Relaxed structures: Fe5RhPt2

Biaxial strain was applied to Fe5RhPt2 in the (001) plane. Positive strain is tensile. The atoms and the rest of the lattice relaxed, so that the only stress is the imposed one.

Fe5RhPt2 (I4/mmm), -1% biaxial strain in the (001) plane, spin-polarized, relaxed in PBEsol (VASP):
{"group": "I4/mmm", "cell": {"a": 5.214, "c": 7.397}, "sites": [["Fe", "2a", 0, 0, 0], ["Fe", "8f", 0.25, 0.25, 0.25], ["Pt", "4c", 0, 0.5, 0], ["Rh", "2b", 0, 0, 0.5]]}

Fe5RhPt2 (I4/mmm), +1% biaxial strain in the (001) plane, spin-polarized, relaxed in PBEsol (VASP):
{"group": "I4/mmm", "cell": {"a": 5.319, "c": 7.227}, "sites": [["Fe", "2a", 0, 0, 0], ["Fe", "8f", 0.25, 0.25, 0.25], ["Pt", "4c", 0, 0.5, 0], ["Rh", "2b", 0, 0, 0.5]]}

Fe5RhPt2 (I4/mmm), +2% biaxial strain in the (001) plane, spin-polarized, relaxed in PBEsol (VASP):
{"group": "I4/mmm", "cell": {"a": 5.372, "c": 7.134}, "sites": [["Fe", "2a", 0, 0, 0], ["Fe", "8f", 0.25, 0.25, 0.25], ["Pt", "4c", 0, 0.5, 0], ["Rh", "2b", 0, 0, 0.5]]}

Fe5RhPt2 (I4/mmm), +2% biaxial strain in the (001) plane, other dimensions held, spin-polarized, relaxed in PBEsol (VASP):
{"group": "I4/mmm", "cell": {"a": 5.372, "c": 7.315}, "sites": [["Fe", "2a", 0, 0, 0], ["Fe", "8f", 0.25, 0.25, 0.25], ["Pt", "4c", 0, 0.5, 0], ["Rh", "2b", 0, 0, 0.5]]}
